Crystal record: CsTiI3 (P63/mmc)

The starting structure is Materials Project mp-567698.

Method
PBEsol: plane-wave DFT (VASP), gave the structure
MACE-MPA-0: machine-learned potential, relaxed for itself
r2SCAN: meta-GGA DFT (GPAW), at the PBEsol geometry

Computing times, on virtual CPUs of a shared Intel Xeon server
Method | k-points | One run
PBEsol (VASP) | 5×5×5 | not given
r2SCAN (GPAW) | 5×5×5 | 3.5 min on 8 CPUs
MS-PBEl (VASP) | 5×5×5 | not given
HSE12 (VASP) | 3×3×3 | not given
HSE06 (VASP) | 3×3×3 | not given
MACE-MPA-0 | n/a | under 1 s on 1 CPU
PBEsol+DMFT (w2dynamics) | 6×6×6 | not given
One run is the wall time to compute the 10-atom cell from scratch, at fixed geometry with those k-points, plus any analysis of its bands, orbitals and charges, which differs between methods. DMFT's k-points and times are for primitive cells, which can have fewer atoms, and one run covers its bands and all the iterations of its loop.

A machine-learned potential finds that this structure, once disturbed, distorts and gains at least 6 meV per atom. PBEsol often misses the gap of magnetic compounds like this one. The formation energy's elemental references include the I2 molecule. The density of states is a broadened average over interpolated bands, and can be 20% or more from the value at the Fermi level itself. Bulk CsTiI3 was computed with parallel spins. At its relaxed geometry under PBEsol, one antiparallel start ends within 15 meV per magnetic atom, so the true order is left open.

Structure
The crystal is hexagonal (P63/mmc). Its primitive cell in POSCAR format:
CsTiI3
1.0
4.0978 0 7.0976
-8.1956 0 0
0 -6.2895 0
Ti I Cs
2 6 2
Direct
0 0 0
0 0 0.5
0.8338 0.6676 0.25
0.1662 0.3324 0.75
0.1662 0.8338 0.75
0.8338 0.1662 0.25
0.3324 0.1662 0.25
0.6676 0.8338 0.75
0.3333 0.6667 0.25
0.6667 0.3333 0.75

Properties
Property | PBEsol | MACE-MPA-0 | r2SCAN
Formation energy (eV/atom) | −1.236 | −1.204 | n/a
Spin moment per atom (μB) | 0.28 | n/a | 0.40
Volume per atom (Å³) | 36.59 | 41.36 | n/a
Bulk modulus (GPa) | n/a | 15 | n/a
Density of states at E_F (states/eV per atom) | 0.77 | n/a | 0.74

It has no band gap in PBEsol, and the states at the Fermi level are mainly Ti d. Dynamical mean-field theory (PBEsol+DMFT in w2dynamics; U = 4.6 eV and J = 0.57 eV on Ti d; a static U of 3 eV on I p) describes the paramagnet at 600 K. Such results depend on U and J, and some true Mott insulators stay metals. The paramagnet is a bad metal, in which d electrons of Ti scatter too strongly to form quasiparticles, so it has no mass enhancement. It has unscreened d moments of up to 1.8 μB.

Stability
At 0 K, MACE-MPA-0 finds it unstable, with imaginary vibration at the zone centre (down to 72i cm⁻¹).